Relaxed structures: In2NP

In In2NP, one In atom in 18 (site 2 of 6) was replaced by Si, Ge or Zr. All runs used one cell of 36 atoms, in which the atoms and the lattice relaxed.

In2NP (P3m1), relaxed in r2SCAN:
{"group": "P3m1", "cell": {"a": 3.851, "c": 19.004}, "sites": [["In", "1a", 0, 0, 0.1716], ["In", "1a", 0, 0, 0.5046], ["In", "1a", 0, 0, 0.8395], ["In", "1b", "1/3", "2/3", 0.0283], ["In", "1b", "1/3", "2/3", 0.3143], ["In", "1b", "1/3", "2/3", 0.6494], ["N", "1a", 0, 0, 0.2848], ["N", "1a", 0, 0, 0.619], ["N", "1b", "1/3", "2/3", 0.143], ["P", "1a", 0, 0, 0.9726], ["P", "1b", "1/3", "2/3", 0.4489], ["P", "1b", "1/3", "2/3", 0.784]]}

In2NP (P3m1), relaxed in PBEsol:
{"group": "P3m1", "cell": {"a": 3.823, "c": 19.034}, "sites": [["In", "1a", 0, 0, 0.1599], ["In", "1a", 0, 0, 0.4944], ["In", "1a", 0, 0, 0.8285], ["In", "1c", "2/3", "1/3", 0.3509], ["In", "1c", "2/3", "1/3", 0.6864], ["In", "1c", "2/3", "1/3", 0.9709], ["N", "1a", 0, 0, 0.3807], ["N", "1a", 0, 0, 0.7153], ["N", "1c", "2/3", "1/3", 0.8571], ["P", "1a", 0, 0, 0.0279], ["P", "1c", "2/3", "1/3", 0.2165], ["P", "1c", "2/3", "1/3", 0.5516]]}

Si substituting for In (site 2 of 6) in In2NP (P3m1), 1 in 18, relaxed in r2SCAN:
{"group": "P31m", "cell": {"a": 6.637, "c": 18.913}, "sites": [["In", "1a", 0, 0, 0.3542], ["In", "1a", 0, 0, 0.6832], ["In", "2b", "1/3", "2/3", 0.3493], ["In", "2b", "1/3", "2/3", 0.6879], ["In", "2b", "1/3", "2/3", 0.9712], ["In", "3c", 0, 0.6626, 0.4951], ["In", "3c", 0, 0.665, 0.831], ["In", "3c", 0, 0.6748, 0.1585], ["N", "1a", 0, 0, 0.876], ["N", "2b", "1/3", "2/3", 0.8577], ["N", "3c", 0, 0.6642, 0.3798], ["N", "3c", 0, 0.6717, 0.7179], ["P", "1a", 0, 0, 0.2185], ["P", "1a", 0, 0, 0.5485], ["P", "2b", "1/3", "2/3", 0.2109], ["P", "2b", "1/3", "2/3", 0.5528], ["P", "3c", 0, 0.6986, 0.0217], ["Si", "1a", 0, 0, 0.9681]]}

Si substituting for In (site 2 of 6) in In2NP (P3m1), 1 in 18, relaxed in PBEsol:
{"group": "P31m", "cell": {"a": 6.607, "c": 18.856}, "sites": [["In", "1a", 0, 0, 0.3546], ["In", "1a", 0, 0, 0.683], ["In", "2b", "1/3", "2/3", 0.3492], ["In", "2b", "1/3", "2/3", 0.688], ["In", "2b", "1/3", "2/3", 0.9713], ["In", "3c", 0, 0.6621, 0.495], ["In", "3c", 0, 0.6655, 0.8311], ["In", "3c", 0, 0.6752, 0.1583], ["N", "1a", 0, 0, 0.8752], ["N", "2b", "1/3", "2/3", 0.8576], ["N", "3c", 0, 0.664, 0.3796], ["N", "3c", 0, 0.6717, 0.7177], ["P", "1a", 0, 0, 0.2191], ["P", "1a", 0, 0, 0.5484], ["P", "2b", "1/3", "2/3", 0.2111], ["P", "2b", "1/3", "2/3", 0.5531], ["P", "3c", 0, 0.6983, 0.0221], ["Si", "1a", 0, 0, 0.968]]}

Si substituting for In (site 2 of 6) in In2NP (P3m1), 1 in 18, relaxed in HSE06:
{"group": "P31m", "cell": {"a": 6.623, "c": 18.889}, "sites": [["In", "1a", 0, 0, 0.354], ["In", "1a", 0, 0, 0.6836], ["In", "2b", "1/3", "2/3", 0.3492], ["In", "2b", "1/3", "2/3", 0.6878], ["In", "2b", "1/3", "2/3", 0.9712], ["In", "3c", 0, 0.6629, 0.4949], ["In", "3c", 0, 0.6641, 0.8309], ["In", "3c", 0, 0.675, 0.1584], ["N", "1a", 0, 0, 0.876], ["N", "2b", "1/3", "2/3", 0.8581], ["N", "3c", 0, 0.6643, 0.3797], ["N", "3c", 0, 0.6714, 0.718], ["P", "1a", 0, 0, 0.2186], ["P", "1a", 0, 0, 0.5486], ["P", "2b", "1/3", "2/3", 0.211], ["P", "2b", "1/3", "2/3", 0.5524], ["P", "3c", 0, 0.6986, 0.022], ["Si", "1a", 0, 0, 0.9681]]}

Ge substituting for In (site 2 of 6) in In2NP (P3m1), 1 in 18, relaxed in r2SCAN:
{"group": "P31m", "cell": {"a": 6.649, "c": 18.974}, "sites": [["Ge", "1a", 0, 0, 0.9707], ["In", "1a", 0, 0, 0.3542], ["In", "1a", 0, 0, 0.6829], ["In", "2b", "1/3", "2/3", 0.3504], ["In", "2b", "1/3", "2/3", 0.6869], ["In", "2b", "1/3", "2/3", 0.9699], ["In", "3c", 0, 0.6633, 0.4952], ["In", "3c", 0, 0.6656, 0.8296], ["In", "3c", 0, 0.6729, 0.16], ["N", "1a", 0, 0, 0.8713], ["N", "2b", "1/3", "2/3", 0.857], ["N", "3c", 0, 0.6647, 0.3801], ["N", "3c", 0, 0.6708, 0.7168], ["P", "1a", 0, 0, 0.2184], ["P", "1a", 0, 0, 0.5486], ["P", "2b", "1/3", "2/3", 0.2126], ["P", "2b", "1/3", "2/3", 0.5521], ["P", "3c", 0, 0.6884, 0.0236]]}

Ge substituting for In (site 2 of 6) in In2NP (P3m1), 1 in 18, relaxed in PBEsol:
{"group": "P31m", "cell": {"a": 6.619, "c": 18.917}, "sites": [["Ge", "1a", 0, 0, 0.9707], ["In", "1a", 0, 0, 0.3545], ["In", "1a", 0, 0, 0.6828], ["In", "2b", "1/3", "2/3", 0.3503], ["In", "2b", "1/3", "2/3", 0.687], ["In", "2b", "1/3", "2/3", 0.9699], ["In", "3c", 0, 0.663, 0.495], ["In", "3c", 0, 0.6661, 0.8297], ["In", "3c", 0, 0.6732, 0.1598], ["N", "1a", 0, 0, 0.8707], ["N", "2b", "1/3", "2/3", 0.8568], ["N", "3c", 0, 0.6646, 0.38], ["N", "3c", 0, 0.6708, 0.7166], ["P", "1a", 0, 0, 0.2189], ["P", "1a", 0, 0, 0.5486], ["P", "2b", "1/3", "2/3", 0.2128], ["P", "2b", "1/3", "2/3", 0.5524], ["P", "3c", 0, 0.6876, 0.024]]}

Ge substituting for In (site 2 of 6) in In2NP (P3m1), 1 in 18, relaxed in HSE06:
{"group": "P31m", "cell": {"a": 6.635, "c": 18.95}, "sites": [["Ge", "1a", 0, 0, 0.9705], ["In", "1a", 0, 0, 0.354], ["In", "1a", 0, 0, 0.6832], ["In", "2b", "1/3", "2/3", 0.3503], ["In", "2b", "1/3", "2/3", 0.6868], ["In", "2b", "1/3", "2/3", 0.9699], ["In", "3c", 0, 0.6636, 0.495], ["In", "3c", 0, 0.665, 0.8295], ["In", "3c", 0, 0.673, 0.16], ["N", "1a", 0, 0, 0.8714], ["N", "2b", "1/3", "2/3", 0.8574], ["N", "3c", 0, 0.6649, 0.3801], ["N", "3c", 0, 0.6705, 0.7169], ["P", "1a", 0, 0, 0.2185], ["P", "1a", 0, 0, 0.5487], ["P", "2b", "1/3", "2/3", 0.2128], ["P", "2b", "1/3", "2/3", 0.5518], ["P", "3c", 0, 0.6883, 0.0238]]}

Zr substituting for In (site 2 of 6) in In2NP (P3m1), 1 in 18, relaxed in r2SCAN:
{"group": "P31m", "cell": {"a": 6.672, "c": 19.134}, "sites": [["In", "1a", 0, 0, 0.3528], ["In", "1a", 0, 0, 0.6843], ["In", "2b", "1/3", "2/3", 0.3528], ["In", "2b", "1/3", "2/3", 0.6832], ["In", "2b", "1/3", "2/3", 0.9703], ["In", "3c", 0, 0.6582, 0.8261], ["In", "3c", 0, 0.667, 0.1635], ["In", "3c", 0, 0.6672, 0.4953], ["N", "1a", 0, 0, 0.8593], ["N", "2b", "1/3", "2/3", 0.8576], ["N", "3c", 0, 0.6665, 0.3814], ["N", "3c", 0, 0.6668, 0.7142], ["P", "1a", 0, 0, 0.2178], ["P", "1a", 0, 0, 0.5506], ["P", "2b", "1/3", "2/3", 0.2172], ["P", "2b", "1/3", "2/3", 0.55], ["P", "3c", 0, 0.6737, 0.029], ["Zr", "1a", 0, 0, 0.9649]]}

Zr substituting for In (site 2 of 6) in In2NP (P3m1), 1 in 18, relaxed in PBEsol:
{"group": "P31m", "cell": {"a": 6.628, "c": 19.109}, "sites": [["In", "1a", 0, 0, 0.3526], ["In", "1a", 0, 0, 0.685], ["In", "2b", "1/3", "2/3", 0.3526], ["In", "2b", "1/3", "2/3", 0.6834], ["In", "2b", "1/3", "2/3", 0.9705], ["In", "3c", 0, 0.6582, 0.8263], ["In", "3c", 0, 0.667, 0.1631], ["In", "3c", 0, 0.6675, 0.4948], ["N", "1a", 0, 0, 0.8579], ["N", "2b", "1/3", "2/3", 0.8579], ["N", "3c", 0, 0.6663, 0.7142], ["N", "3c", 0, 0.6666, 0.3811], ["P", "1a", 0, 0, 0.2181], ["P", "1a", 0, 0, 0.5513], ["P", "2b", "1/3", "2/3", 0.2175], ["P", "2b", "1/3", "2/3", 0.5504], ["P", "3c", 0, 0.677, 0.0295], ["Zr", "1a", 0, 0, 0.9635]]}

Zr substituting for In (site 2 of 6) in In2NP (P3m1), 1 in 18, relaxed in HSE06:
{"group": "P31m", "cell": {"a": 6.656, "c": 19.103}, "sites": [["In", "1a", 0, 0, 0.3527], ["In", "1a", 0, 0, 0.6847], ["In", "2b", "1/3", "2/3", 0.3526], ["In", "2b", "1/3", "2/3", 0.6834], ["In", "2b", "1/3", "2/3", 0.9702], ["In", "3c", 0, 0.6572, 0.8263], ["In", "3c", 0, 0.6672, 0.1633], ["In", "3c", 0, 0.6672, 0.4952], ["N", "1a", 0, 0, 0.8585], ["N", "2b", "1/3", "2/3", 0.8577], ["N", "3c", 0, 0.6666, 0.3815], ["N", "3c", 0, 0.6666, 0.7145], ["P", "1a", 0, 0, 0.2179], ["P", "1a", 0, 0, 0.5509], ["P", "2b", "1/3", "2/3", 0.2172], ["P", "2b", "1/3", "2/3", 0.5502], ["P", "3c", 0, 0.6749, 0.0289], ["Zr", "1a", 0, 0, 0.9636]]}
